Relaxed structures from a DFT study of P on O's site in HfO2 (Pca21)

They can include metastable forms and reference structures, such as a clean host or a free molecule. Learned potentials proposed many of the starting structures, and made any amorphous part.

A periodic cell (Hf32O63P, charge +6, atomic moments summing to 0.6 μB), relaxed in r2SCAN:
96
Lattice="10.4923 0 0 5.2462 -10.0601 0 5.2462 0 -10.1175" pbc="T T T"
Hf 13.354 -6.191 -10.111
Hf 10.673 -3.84 -10.089
Hf 13.335 -1.212 -10.073
O 9.284 -4.984 -8.853
O 14.559 -4.804 -8.868
O 9.889 -9.979 -8.765
O 14.535 -9.872 -8.831
O 11.921 -5.238 -8.848
O 17.226 -5.245 -8.813
O 11.892 -0.224 -8.835
O 16.381 -7.736 -8.495
O 6.041 -2.87 -8.452
O 8.591 -2.273 -8.473
O 11.11 -7.953 -8.314
O 8.72 -7.859 -8.293
O 13.789 -7.137 -8.333
O 11.175 -2.892 -8.321
O 13.89 -2.183 -8.309
Hf 10.443 -6.05 -7.6
Hf 15.539 -6.114 -7.592
Hf 7.715 -3.866 -7.589
Hf 12.936 -3.825 -7.604
P 9.854 -8.83 -7.504
Hf 13.052 -8.8 -7.483
Hf 10.175 -1.263 -7.529
Hf 17.574 -8.886 -7.387
Hf 5.106 -1.528 -7.361
O 8.785 -9.825 -6.702
O 11.104 -9.712 -6.702
O 9.837 -7.636 -6.27
O 11.704 -5.207 -6.295
O 6.437 -5.107 -6.284
O 9.074 -5.053 -6.339
O 14.311 -4.82 -6.304
O 8.631 -0.132 -6.336
O 11.247 -0.055 -6.18
O 6.844 -2.546 -6.082
O 14.952 -7.308 -5.963
O 12.289 -2.778 -5.93
O 9.57 -2.442 -5.889
O 7.01 -7.763 -5.7
O 12.389 -7.829 -5.713
O 4.352 -2.191 -5.656
Hf 7.976 -6.162 -5.009
Hf 13.35 -6.217 -5.046
Hf 10.698 -3.871 -5.032
Hf 5.396 -3.849 -5.006
Hf 8.048 -1.39 -4.876
Hf 13.105 -1.365 -4.776
Hf 10.691 -8.679 -4.704
Hf 15.794 -8.674 -4.717
O 9.334 -9.997 -3.887
O 6.71 -0.1 -3.91
O 6.715 -5.174 -3.768
O 11.961 -5.199 -3.769
O 9.318 -4.885 -3.787
O 14.586 -4.875 -3.755
O 14.593 -10.016 -3.723
O 11.973 -0.042 -3.678
O 8.983 -7.426 -3.641
O 14.154 -7.412 -3.454
O 11.465 -2.654 -3.505
O 6.206 -2.733 -3.418
O 3.473 -2.262 -3.189
O 8.801 -2.308 -3.211
O 11.469 -7.783 -3.121
O 6.207 -7.74 -3.139
Hf 5.185 -1.19 -2.568
Hf 13.089 -8.935 -2.484
Hf 7.885 -8.843 -2.523
Hf 10.393 -6.161 -2.489
Hf 5.143 -6.146 -2.453
Hf 7.774 -3.868 -2.45
Hf 13.018 -3.904 -2.487
Hf 10.445 -1.22 -2.437
O 9.216 -9.887 -1.315
O 9.167 -4.864 -1.272
O 6.584 -0.232 -1.324
O 14.449 -9.876 -1.18
O 11.785 -5.264 -1.236
O 6.508 -5.174 -1.239
O 3.856 -4.869 -1.236
O 1.357 -0.218 -1.163
O 9.761 -7.274 -0.86
O 4.546 -7.195 -0.758
O 12.396 -2.833 -0.838
O 4.6 -2.193 -0.795
O 12.472 -7.933 -0.728
O 7.229 -7.849 -0.748
O 7.197 -2.843 -0.697
O 9.802 -2.213 -0.734
Hf 5.523 -8.838 -0.17
Hf 10.706 -8.93 -0.066
Hf 2.923 -1.214 -0.07
Hf 13.267 -6.246 -0.02
Hf 10.717 -3.863 -0.021

A periodic cell (Hf32O63P, charge -1), relaxed in r2SCAN:
96
Lattice="10.4923 0 0 5.2462 -10.0601 0 5.2462 0 -10.1175" pbc="T T T"
Hf 10.679 -8.901 -10.114
Hf 15.896 -8.871 -10.107
Hf 15.887 -3.833 -10.088
Hf 8.045 -1.154 -10.103
Hf 13.283 -1.167 -10.096
O 14.525 -9.874 -8.862
O 19.777 -9.849 -8.86
O 11.874 -5.196 -8.948
O 9.204 -4.781 -8.93
O 14.502 -4.844 -8.854
O 6.664 -0.187 -8.854
O 11.904 -0.168 -8.86
O 17.113 -5.226 -8.836
O 8.422 -7.225 -8.376
O 11.223 -2.821 -8.379
O 11.198 -7.928 -8.326
O 16.393 -7.904 -8.299
O 13.806 -7.207 -8.327
O 5.922 -2.863 -8.288
O 8.568 -2.16 -8.305
O 13.823 -2.136 -8.316
Hf 10.159 -6.276 -7.836
Hf 18.166 -8.904 -7.561
Hf 15.564 -6.187 -7.584
Hf 7.687 -3.86 -7.592
Hf 12.944 -3.872 -7.584
Hf 5.058 -1.171 -7.583
Hf 10.319 -1.179 -7.61
Hf 12.948 -8.866 -7.548
O 8.964 -4.888 -6.377
O 9.05 -9.925 -6.345
O 14.337 -9.881 -6.344
O 6.449 -5.246 -6.318
O 14.425 -4.793 -6.299
O 6.442 -0.204 -6.334
O 11.683 -0.194 -6.335
P 11.636 -5.464 -6.209
O 9.651 -7.366 -5.913
O 7.122 -7.912 -5.773
O 15.059 -7.236 -5.797
O 7.166 -2.853 -5.778
O 12.394 -2.788 -5.779
O 4.56 -2.166 -5.763
O 9.754 -2.144 -5.827
O 12.513 -8.05 -5.631
Hf 10.669 -8.867 -5.077
Hf 15.917 -8.922 -5.064
Hf 8.058 -6.227 -5.097
Hf 5.444 -3.866 -5.066
Hf 8.022 -1.153 -5.08
Hf 13.308 -1.179 -5.056
Hf 13.475 -6.263 -4.909
Hf 10.615 -3.7 -4.92
O 9.295 -9.86 -3.796
O 14.511 -9.871 -3.801
O 6.712 -5.225 -3.803
O 9.31 -4.862 -3.796
O 14.634 -4.879 -3.757
O 6.646 -0.233 -3.78
O 11.908 -0.187 -3.801
O 12.015 -5.187 -3.591
O 11.208 -7.876 -3.267
O 8.613 -7.209 -3.264
O 3.36 -2.175 -3.261
O 8.631 -2.202 -3.308
O 5.966 -7.899 -3.247
O 5.974 -2.86 -3.235
O 11.237 -2.801 -3.152
O 13.88 -7.236 -3.095
Hf 7.713 -3.857 -2.551
Hf 7.724 -8.874 -2.547
Hf 12.911 -8.912 -2.531
Hf 5.14 -6.22 -2.473
Hf 10.365 -6.181 -2.526
Hf 12.983 -3.821 -2.458
Hf 5.085 -1.171 -2.539
Hf 10.313 -1.129 -2.509
O 9.081 -9.857 -1.269
O 14.323 -9.851 -1.266
O 6.483 -5.19 -1.292
O 3.847 -4.856 -1.278
O 9.086 -4.822 -1.269
O 1.225 -0.187 -1.269
O 6.448 -0.179 -1.26
O 11.678 -5.196 -1.188
O 7.158 -7.865 -0.755
O 12.382 -7.88 -0.75
O 7.173 -2.828 -0.756
O 9.791 -7.19 -0.726
O 1.921 -2.857 -0.653
O 4.526 -2.164 -0.741
O 9.786 -2.143 -0.716
O 4.572 -7.153 -0.596
Hf 8.046 -6.194 -0.009
Hf 13.218 -6.182 -0.048
Hf 5.433 -3.832 -0.022

A periodic cell (Hf32O63P, charge +1), relaxed in r2SCAN:
96
Lattice="10.4923 0 0 5.2462 -10.0601 0 5.2462 0 -10.1175" pbc="T T T"
Hf 10.683 -8.889 -10.094
Hf 15.89 -8.875 -10.111
Hf 13.293 -6.188 -10.109
Hf 15.88 -3.837 -10.091
Hf 8.028 -1.158 -10.101
O 9.182 -4.749 -8.958
O 14.507 -9.866 -8.874
O 19.755 -9.877 -8.861
O 11.869 -5.193 -8.85
O 6.65 -0.183 -8.851
O 11.879 -0.185 -8.872
O 17.096 -5.237 -8.803
O 14.487 -4.818 -8.834
O 8.467 -7.234 -8.351
O 11.192 -2.839 -8.361
O 11.198 -7.929 -8.299
O 16.393 -7.905 -8.286
O 13.792 -7.21 -8.323
O 5.897 -2.84 -8.31
O 13.782 -2.16 -8.31
O 8.553 -2.149 -8.31
Hf 10.188 -6.221 -7.949
Hf 12.965 -8.883 -7.56
Hf 18.162 -8.912 -7.602
Hf 15.515 -6.2 -7.563
Hf 7.638 -3.839 -7.59
Hf 12.929 -3.806 -7.599
Hf 5.07 -1.153 -7.604
Hf 10.301 -1.167 -7.63
O 8.836 -4.995 -6.452
O 14.369 -9.888 -6.354
O 9.114 -9.821 -6.32
O 6.297 -5.187 -6.273
O 14.15 -4.916 -6.292
O 6.456 -0.239 -6.332
O 11.732 -0.229 -6.334
P 11.276 -5.725 -5.881
O 9.734 -2.16 -5.874
O 7.239 -7.898 -5.79
O 15.081 -7.258 -5.767
O 10.075 -7.008 -5.772
O 7.137 -2.851 -5.768
O 12.326 -2.936 -5.761
O 4.481 -2.202 -5.846
O 12.555 -8.103 -5.636
Hf 15.95 -8.932 -5.062
Hf 8.04 -1.159 -5.103
Hf 13.304 -1.193 -5.077
Hf 10.727 -8.941 -5.037
Hf 7.975 -6.174 -5.049
Hf 5.385 -3.827 -5.018
Hf 13.427 -6.33 -4.874
Hf 10.542 -3.582 -4.769
O 9.301 -9.908 -3.813
O 14.528 -9.881 -3.806
O 6.718 -5.211 -3.76
O 9.295 -4.88 -3.778
O 14.658 -4.925 -3.757
O 6.653 -0.223 -3.798
O 11.93 -0.2 -3.797
O 12.054 -5.193 -3.547
O 8.725 -2.275 -3.398
O 5.994 -7.893 -3.274
O 11.241 -7.88 -3.267
O 8.65 -7.244 -3.312
O 3.392 -2.226 -3.334
O 6.001 -2.841 -3.245
O 13.909 -7.255 -3.068
O 11.277 -2.775 -3.083
Hf 7.735 -8.872 -2.545
Hf 12.924 -8.915 -2.513
Hf 10.366 -6.199 -2.506
Hf 7.724 -3.849 -2.523
Hf 5.076 -1.175 -2.53
Hf 10.327 -1.094 -2.477
Hf 5.154 -6.231 -2.443
Hf 13.013 -3.83 -2.433
O 9.087 -9.867 -1.279
O 14.333 -9.843 -1.262
O 3.854 -4.875 -1.277
O 9.086 -4.831 -1.259
O 1.23 -0.173 -1.258
O 6.458 -0.189 -1.271
O 6.487 -5.186 -1.243
O 11.672 -5.208 -1.167
O 7.146 -7.847 -0.768
O 7.16 -2.819 -0.757
O 4.502 -2.181 -0.77
O 12.381 -7.891 -0.734
O 9.771 -7.197 -0.726
O 9.76 -2.146 -0.726
O 1.921 -2.865 -0.638
O 4.581 -7.133 -0.539
Hf 13.196 -6.179 -0.03
Hf 5.415 -3.817 -0.026
Hf 8.022 -1.154 0

A periodic cell (Hf32O63P, charge +3), relaxed in r2SCAN:
96
Lattice="10.4923 0 0 5.2462 -10.0601 0 5.2462 0 -10.1175" pbc="T T T"
Hf 13.303 -6.208 -10.071
O 14.454 -9.849 -8.863
O 19.727 -9.716 -8.895
O 17.101 -5.201 -8.872
O 9.161 -4.826 -8.855
O 6.619 -0.175 -8.87
O 11.793 -0.234 -8.883
O 11.654 -5.316 -8.808
O 14.568 -4.856 -8.807
O 11.155 -7.927 -8.276
O 16.416 -7.95 -8.315
O 8.443 -7.198 -8.295
O 13.809 -7.172 -8.293
O 11.027 -2.974 -8.269
O 8.469 -2.153 -8.287
O 13.747 -1.839 -8.301
O 16.197 -2.883 -8.201
Hf 18.139 -8.967 -7.599
Hf 12.936 -8.845 -7.58
Hf 10.086 -6.33 -7.625
Hf 7.657 -3.871 -7.554
Hf 10.227 -1.121 -7.586
Hf 5.124 -0.933 -7.646
Hf 15.613 -6.308 -7.547
P 11.788 -4.221 -7.542
Hf 14.11 -3.471 -7.32
O 9.105 -9.882 -6.331
O 14.313 -9.89 -6.339
O 6.47 -5.26 -6.287
O 9.024 -4.858 -6.289
O 11.702 -0.237 -6.339
O 6.465 -0.141 -6.306
O 14.443 -5.016 -6.126
O 4.52 -2.278 -5.857
O 7.187 -7.935 -5.781
O 12.387 -7.796 -5.809
O 15.07 -7.338 -5.786
O 9.802 -7.168 -5.767
O 12.442 -2.896 -5.78
O 9.775 -2.158 -5.787
O 7.152 -2.869 -5.73
Hf 13.271 -1.183 -5.05
Hf 15.947 -8.963 -5.033
Hf 10.664 -8.867 -5.029
Hf 8.025 -6.24 -5.028
Hf 10.588 -3.807 -5.006
Hf 8.032 -1.177 -5.039
Hf 13.445 -6.364 -4.886
Hf 5.53 -3.92 -4.898
O 11.945 -5.194 -4.052
O 9.282 -9.89 -3.808
O 14.527 -9.899 -3.8
O 9.303 -4.859 -3.751
O 6.643 -0.196 -3.797
O 11.919 -0.229 -3.786
O 6.718 -5.222 -3.724
O 14.604 -4.905 -3.681
O 11.241 -7.866 -3.272
O 8.595 -7.243 -3.253
O 3.356 -2.213 -3.286
O 5.974 -7.909 -3.244
O 5.976 -2.862 -3.179
O 11.196 -2.874 -3.237
O 8.589 -2.187 -3.244
O 13.882 -7.256 -3.149
Hf 12.949 -3.881 -2.593
Hf 7.702 -8.904 -2.521
Hf 12.927 -8.937 -2.5
Hf 10.29 -6.248 -2.528
Hf 5.059 -1.165 -2.526
Hf 10.319 -1.178 -2.507
Hf 5.145 -6.252 -2.429
Hf 7.732 -3.831 -2.445
O 11.715 -5.238 -1.367
O 9.078 -9.874 -1.274
O 14.337 -9.868 -1.282
O 3.808 -4.832 -1.257
O 1.216 -0.189 -1.266
O 6.447 -0.192 -1.285
O 6.467 -5.209 -1.203
O 9.093 -4.84 -1.211
O 12.373 -7.904 -0.72
O 7.145 -7.849 -0.725
O 9.752 -7.193 -0.713
O 1.887 -2.874 -0.722
O 7.11 -2.858 -0.659
O 4.5 -2.153 -0.71
O 9.747 -2.184 -0.707
O 4.522 -7.158 -0.638
Hf 5.288 -3.876 -0.086
Hf 10.667 -3.879 -0.059
Hf 5.411 -8.861 -0.03
Hf 10.632 -8.909 -0.013
Hf 13.214 -6.188 -0.026
Hf 2.759 -1.174 -0.013
Hf 8 -1.148 -0.033

A periodic cell (Hf32O63P, atomic moments summing to 0.7 μB), relaxed in r2SCAN:
96
Lattice="10.4923 0 0 5.2462 -10.0601 0 5.2462 0 -10.1175" pbc="T T T"
Hf 10.679 -8.903 -10.102
Hf 15.889 -8.876 -10.107
Hf 13.287 -6.19 -10.109
Hf 15.883 -3.836 -10.091
Hf 8.035 -1.161 -10.102
Hf 13.272 -1.162 -10.109
O 14.507 -9.868 -8.863
O 19.76 -9.872 -8.858
O 11.865 -5.199 -8.881
O 9.187 -4.777 -8.939
O 11.883 -0.186 -8.862
O 17.099 -5.237 -8.825
O 14.489 -4.827 -8.842
O 6.653 -0.194 -8.848
O 8.424 -7.236 -8.359
O 11.204 -2.836 -8.352
O 11.193 -7.941 -8.31
O 16.383 -7.914 -8.285
O 13.792 -7.2 -8.307
O 5.906 -2.858 -8.294
O 8.56 -2.157 -8.3
O 13.796 -2.155 -8.304
Hf 10.154 -6.274 -7.879
Hf 12.949 -8.877 -7.551
Hf 18.155 -8.921 -7.577
Hf 15.544 -6.193 -7.577
Hf 7.665 -3.856 -7.59
Hf 12.944 -3.824 -7.583
Hf 5.067 -1.163 -7.586
Hf 10.302 -1.171 -7.616
O 8.924 -4.924 -6.407
O 9.071 -9.888 -6.334
O 14.347 -9.879 -6.342
O 6.393 -5.226 -6.301
O 14.321 -4.839 -6.288
O 6.444 -0.212 -6.328
O 11.702 -0.217 -6.33
P 11.546 -5.52 -6.103
O 9.783 -7.254 -5.855
O 7.17 -7.918 -5.773
O 15.075 -7.244 -5.776
O 7.155 -2.854 -5.77
O 12.379 -2.845 -5.76
O 4.532 -2.185 -5.792
O 9.748 -2.138 -5.832
O 12.526 -8.06 -5.621
Hf 10.676 -8.884 -5.059
Hf 15.934 -8.933 -5.058
Hf 8.041 -6.216 -5.084
Hf 8.019 -1.152 -5.082
Hf 13.311 -1.182 -5.059
Hf 5.421 -3.861 -5.046
Hf 13.469 -6.299 -4.892
Hf 10.584 -3.63 -4.846
O 9.293 -9.882 -3.8
O 14.512 -9.872 -3.8
O 6.718 -5.228 -3.781
O 9.309 -4.866 -3.794
O 14.643 -4.904 -3.751
O 6.646 -0.235 -3.779
O 11.912 -0.198 -3.795
O 12.013 -5.197 -3.588
O 11.213 -7.886 -3.253
O 8.621 -7.22 -3.264
O 3.369 -2.2 -3.281
O 8.662 -2.229 -3.333
O 5.97 -7.906 -3.247
O 5.98 -2.86 -3.235
O 13.885 -7.237 -3.073
O 11.249 -2.794 -3.116
Hf 7.725 -8.877 -2.54
Hf 12.91 -8.916 -2.521
Hf 5.152 -6.227 -2.451
Hf 10.358 -6.193 -2.515
Hf 7.711 -3.859 -2.537
Hf 12.992 -3.837 -2.451
Hf 5.078 -1.177 -2.532
Hf 10.313 -1.111 -2.49
O 9.084 -9.863 -1.269
O 14.325 -9.849 -1.263
O 6.483 -5.193 -1.256
O 3.85 -4.865 -1.276
O 9.085 -4.828 -1.264
O 1.226 -0.186 -1.26
O 6.455 -0.19 -1.26
O 11.678 -5.204 -1.185
O 7.151 -7.862 -0.749
O 12.378 -7.892 -0.735
O 9.779 -7.189 -0.709
O 7.166 -2.832 -0.746
O 4.52 -2.171 -0.739
O 9.773 -2.144 -0.712
O 4.575 -7.146 -0.559
O 1.922 -2.868 -0.647
Hf 13.205 -6.185 -0.042
Hf 5.42 -3.829 -0.012

A periodic cell (Hf32O63P, charge +2, atomic moments summing to 0.8 μB), relaxed in r2SCAN:
96
Lattice="10.4923 0 0 5.2462 -10.0601 0 5.2462 0 -10.1175" pbc="T T T"
Hf 10.681 -8.87 -10.075
Hf 15.895 -8.878 -10.114
Hf 13.281 -6.176 -10.08
Hf 8.024 -1.169 -10.108
O 9.192 -4.759 -8.967
O 14.503 -9.856 -8.877
O 19.757 -9.872 -8.859
O 17.1 -5.233 -8.851
O 11.879 -0.182 -8.873
O 11.863 -5.2 -8.76
O 14.495 -4.801 -8.849
O 6.653 -0.169 -8.849
O 8.501 -7.235 -8.365
O 11.181 -7.907 -8.252
O 16.416 -7.899 -8.297
O 13.796 -7.196 -8.299
O 5.911 -2.835 -8.344
O 11.207 -2.835 -8.346
O 8.559 -2.153 -8.322
O 13.79 -2.14 -8.303
Hf 10.15 -6.192 -7.892
Hf 12.965 -8.882 -7.568
Hf 18.17 -8.915 -7.604
Hf 15.538 -6.19 -7.6
Hf 7.637 -3.834 -7.606
Hf 12.956 -3.769 -7.569
Hf 10.302 -1.153 -7.645
Hf 5.082 -1.149 -7.614
O 8.839 -5.06 -6.5
O 14.377 -9.872 -6.356
O 9.136 -9.811 -6.317
O 6.31 -5.187 -6.286
O 14.186 -4.916 -6.304
O 6.47 -0.245 -6.33
O 11.748 -0.236 -6.335
O 4.477 -2.209 -5.857
O 9.719 -2.143 -5.906
O 7.264 -7.907 -5.787
O 15.126 -7.271 -5.794
O 7.143 -2.863 -5.781
P 11.281 -5.695 -5.711
O 12.308 -2.943 -5.726
O 12.556 -8.095 -5.626
O 10.141 -6.951 -5.634
Hf 15.966 -8.954 -5.058
Hf 8.037 -1.15 -5.118
Hf 13.313 -1.191 -5.073
Hf 10.734 -8.967 -5.017
Hf 7.941 -6.17 -5.04
Hf 5.384 -3.825 -5.026
Hf 13.515 -6.379 -4.932
Hf 10.469 -3.507 -4.722
O 9.295 -9.919 -3.809
O 14.524 -9.889 -3.808
O 9.249 -4.885 -3.796
O 14.617 -4.918 -3.766
O 6.656 -0.231 -3.797
O 11.925 -0.214 -3.79
O 6.679 -5.217 -3.749
O 11.933 -5.241 -3.736
O 8.762 -2.31 -3.44
O 5.977 -7.9 -3.268
O 8.609 -7.246 -3.294
O 6.005 -2.838 -3.253
O 3.39 -2.239 -3.321
O 11.21 -7.917 -3.225
O 13.894 -7.236 -3.085
O 11.279 -2.784 -3.057
Hf 7.718 -8.883 -2.525
Hf 12.921 -8.909 -2.51
Hf 10.298 -6.241 -2.502
Hf 7.71 -3.851 -2.52
Hf 13.006 -3.867 -2.498
Hf 5.075 -1.18 -2.518
Hf 10.328 -1.08 -2.459
Hf 5.151 -6.227 -2.433
O 9.082 -9.871 -1.278
O 14.333 -9.841 -1.261
O 11.697 -5.221 -1.271
O 3.851 -4.856 -1.293
O 9.085 -4.838 -1.266
O 6.464 -0.19 -1.272
O 6.485 -5.185 -1.208
O 1.222 -0.165 -1.246
O 7.167 -2.816 -0.76
O 12.387 -7.893 -0.73
O 7.144 -7.844 -0.743
O 9.759 -7.19 -0.705
O 1.944 -2.884 -0.68
O 4.523 -2.166 -0.745
O 9.759 -2.149 -0.731
O 4.576 -7.132 -0.567
Hf 13.208 -6.178 -0.058
Hf 5.42 -3.801 -0.006
Hf 10.651 -3.842 -0.016
Hf 8.024 -1.148 0.001

A periodic cell (Hf32O63P, charge +5), relaxed in r2SCAN:
96
Lattice="10.4923 0 0 5.2462 -10.0601 0 5.2462 0 -10.1175" pbc="T T T"
Hf 10.66 -8.883 -10.079
Hf 15.917 -8.88 -10.096
Hf 13.27 -6.187 -10.052
Hf 8.019 -1.093 -10.063
O 9.143 -4.673 -8.981
O 14.488 -9.819 -8.86
O 17.068 -5.224 -8.947
O 11.886 -0.147 -8.868
O 19.756 -9.845 -8.84
O 11.849 -5.148 -8.77
O 14.486 -4.792 -8.844
O 6.637 -0.156 -8.843
O 11.224 -2.763 -8.409
O 11.179 -7.884 -8.266
O 16.413 -7.888 -8.282
O 8.464 -7.159 -8.333
O 13.802 -7.158 -8.263
O 5.92 -2.849 -8.311
O 8.576 -2.105 -8.313
O 13.825 -2.122 -8.328
Hf 10.144 -6.14 -7.999
Hf 12.965 -8.87 -7.643
Hf 18.17 -8.879 -7.577
Hf 15.573 -6.17 -7.618
Hf 7.66 -3.811 -7.642
Hf 12.984 -3.738 -7.612
Hf 5.086 -1.143 -7.597
Hf 10.324 -1.123 -7.629
O 9.154 -4.933 -6.395
O 9.09 -9.87 -6.293
O 14.316 -9.755 -6.317
O 6.452 -5.183 -6.331
O 14.251 -4.865 -6.31
O 11.725 -0.205 -6.334
O 6.491 -0.115 -6.314
P 11.265 -6.46 -5.864
O 4.504 -2.19 -5.851
O 9.764 -2.063 -5.883
O 15.141 -7.233 -5.756
O 12.267 -2.986 -5.813
O 7.188 -2.824 -5.826
O 7.243 -7.893 -5.742
O 12.341 -7.631 -5.737
O 9.931 -7.227 -5.532
Hf 5.479 -3.77 -5.051
Hf 13.253 -1.253 -5.104
Hf 8.067 -1.122 -5.119
Hf 15.978 -8.951 -5.027
Hf 7.988 -6.159 -5.037
Hf 10.601 -9.131 -4.93
Hf 13.771 -6.208 -4.825
Hf 10.435 -3.544 -4.789
O 11.682 -5.509 -4.683
O 9.251 -9.95 -3.757
O 14.514 -9.899 -3.785
O 6.722 -5.214 -3.75
O 9.315 -4.928 -3.755
O 6.668 -0.23 -3.791
O 11.91 -0.244 -3.791
O 14.692 -4.851 -3.719
O 8.845 -2.369 -3.507
O 3.434 -2.215 -3.401
O 6.074 -2.81 -3.296
O 5.95 -7.933 -3.209
O 11.212 -7.932 -3.239
O 8.556 -7.25 -3.23
O 11.368 -2.893 -3.153
O 13.898 -7.194 -3.07
Hf 7.689 -8.911 -2.493
Hf 12.935 -8.907 -2.497
Hf 7.751 -3.848 -2.518
Hf 5.102 -1.198 -2.512
Hf 10.345 -1.137 -2.488
Hf 10.235 -6.328 -2.439
Hf 5.217 -6.239 -2.361
Hf 13.174 -3.584 -2.197
O 11.767 -5.162 -1.51
O 14.357 -9.842 -1.261
O 3.898 -4.909 -1.277
O 6.468 -0.19 -1.262
O 9.115 -9.887 -1.244
O 6.522 -5.169 -1.192
O 9.085 -4.855 -1.236
O 1.23 -0.199 -1.242
O 4.324 -2.338 -0.944
O 7.116 -2.764 -0.801
O 9.723 -2.182 -0.785
O 7.144 -7.863 -0.713
O 12.378 -7.88 -0.75
O 9.762 -7.181 -0.656
O 1.855 -2.812 -0.566
O 4.595 -7.096 -0.475
Hf 13.181 -6.174 -0.104
Hf 10.602 -3.859 -0.031
Hf 5.453 -3.776 -0.02
Hf 8.032 -1.122 0

A periodic cell (Hf32O63P, charge +4, atomic moments summing to 0.7 μB), relaxed in r2SCAN:
96
Lattice="10.4923 0 0 5.2462 -10.0601 0 5.2462 0 -10.1175" pbc="T T T"
Hf 10.663 -8.883 -10.092
Hf 13.28 -6.195 -10.068
Hf 8.028 -1.098 -10.079
O 9.166 -4.713 -8.95
O 19.761 -9.861 -8.851
O 14.492 -9.819 -8.871
O 17.087 -5.223 -8.948
O 14.491 -4.804 -8.858
O 11.885 -0.161 -8.871
O 11.85 -5.168 -8.767
O 6.644 -0.161 -8.848
O 11.219 -2.785 -8.384
O 11.185 -7.871 -8.275
O 16.429 -7.89 -8.3
O 8.49 -7.173 -8.326
O 13.81 -7.154 -8.254
O 5.918 -2.859 -8.306
O 8.585 -2.11 -8.321
O 13.809 -2.139 -8.295
Hf 10.15 -6.146 -7.893
Hf 12.957 -8.866 -7.642
Hf 18.172 -8.893 -7.588
Hf 15.603 -6.166 -7.637
Hf 7.674 -3.814 -7.645
Hf 12.98 -3.774 -7.591
Hf 5.087 -1.155 -7.596
Hf 10.324 -1.126 -7.635
O 6.507 -5.199 -6.353
O 9.156 -4.873 -6.373
O 9.088 -9.86 -6.311
O 14.318 -9.757 -6.328
O 14.403 -4.782 -6.321
O 11.726 -0.212 -6.336
O 6.483 -0.123 -6.329
O 9.773 -2.051 -5.868
O 7.249 -7.904 -5.751
O 15.16 -7.216 -5.784
P 11.445 -6.35 -5.797
O 12.277 -3.037 -5.774
O 7.186 -2.819 -5.83
O 4.519 -2.154 -5.808
O 12.323 -7.731 -5.659
O 9.97 -7.165 -5.61
Hf 8 -6.163 -5.053
Hf 5.485 -3.788 -5.074
Hf 13.256 -1.242 -5.102
Hf 8.056 -1.11 -5.12
Hf 10.598 -9.073 -4.969
Hf 15.969 -8.939 -5.034
Hf 13.761 -6.16 -4.906
Hf 10.403 -3.552 -4.772
O 11.547 -5.562 -4.385
O 9.236 -9.922 -3.785
O 14.51 -9.891 -3.795
O 6.663 -5.228 -3.783
O 9.214 -4.889 -3.752
O 6.66 -0.22 -3.81
O 11.894 -0.24 -3.798
O 14.609 -4.781 -3.714
O 8.821 -2.353 -3.491
O 3.389 -2.162 -3.361
O 8.554 -7.237 -3.252
O 6.052 -2.812 -3.289
O 11.157 -7.984 -3.178
O 5.947 -7.931 -3.214
O 13.867 -7.182 -3.118
O 11.337 -2.905 -3.126
Hf 7.692 -8.904 -2.511
Hf 12.931 -8.89 -2.515
Hf 10.252 -6.29 -2.499
Hf 7.71 -3.866 -2.526
Hf 5.095 -1.174 -2.533
Hf 10.333 -1.133 -2.488
Hf 5.162 -6.231 -2.416
Hf 13.172 -3.608 -2.229
O 11.77 -5.173 -1.484
O 9.115 -9.885 -1.261
O 14.346 -9.862 -1.273
O 3.9 -4.904 -1.252
O 9.086 -4.851 -1.251
O 1.23 -0.201 -1.25
O 6.47 -0.207 -1.266
O 6.508 -5.197 -1.213
O 4.357 -2.329 -0.931
O 7.131 -2.799 -0.775
O 9.738 -2.178 -0.761
O 7.168 -7.886 -0.702
O 12.399 -7.896 -0.736
O 9.78 -7.17 -0.673
O 4.577 -7.147 -0.567
O 1.878 -2.826 -0.569
Hf 13.209 -6.19 -0.09
Hf 10.673 -8.874 -0.004
Hf 10.613 -3.87 -0.045
Hf 5.451 -3.803 -0.009
Hf 8.029 -1.139 0
